Relaxed structures: Hf4N3

One point defect at a time was put into Hf4N3: N vacancy (site 1 of 3); Hf vacancy (site 1 of 4). The perfect cell has 28 atoms. Its lattice was held, and the atoms relaxed.

A neutral N vacancy (site 1 of 3) in Hf4N3 (R3m), 28-atom cell, relaxed in PBEsol (Quantum ESPRESSO):
{"group": "R3m", "cell": {"a": 6.329, "c": 31.419}, "sites": [["Hf", "3a", 0, 0, 0.2057], ["Hf", "3a", 0, 0, 0.3769], ["Hf", "3a", 0, 0, 0.625], ["Hf", "3a", 0, 0, 0.7917], ["Hf", "9b", 0.0004, 0.5002, 0.7908], ["Hf", "9b", 0.1669, 0.3337, 0.7081], ["Hf", "9b", 0.1675, 0.335, 0.9586], ["Hf", "9b", 0.1696, 0.3392, 0.5407], ["N", "3a", 0, 0, 0.0019], ["N", "3a", 0, 0, 0.9145], ["N", "9b", 0.0011, 0.5006, 0.0016], ["N", "9b", 0.0012, 0.5006, 0.9149], ["N", "9b", 0.1668, 0.3336, 0.8334]]}

A neutral Hf vacancy (site 1 of 4) in Hf4N3 (R3m), 28-atom cell, relaxed in PBEsol (Quantum ESPRESSO):
{"group": "R3m", "cell": {"a": 6.329, "c": 31.419}, "sites": [["Hf", "3a", 0, 0, 0.2047], ["Hf", "3a", 0, 0, 0.3778], ["Hf", "3a", 0, 0, 0.7905], ["Hf", "9b", 0.0002, 0.5001, 0.7915], ["Hf", "9b", 0.004, 0.502, 0.2083], ["Hf", "9b", 0.0052, 0.5026, 0.3725], ["Hf", "9b", 0.1725, 0.345, 0.9587], ["N", "3a", 0, 0, 0.5015], ["N", "3a", 0, 0, 0.9154], ["N", "3a", 0, 0, 0.9997], ["N", "9b", 0.0051, 0.5026, 0.5004], ["N", "9b", 0.0149, 0.5075, 0.9136], ["N", "9b", 0.016, 0.508, 0.0032]]}
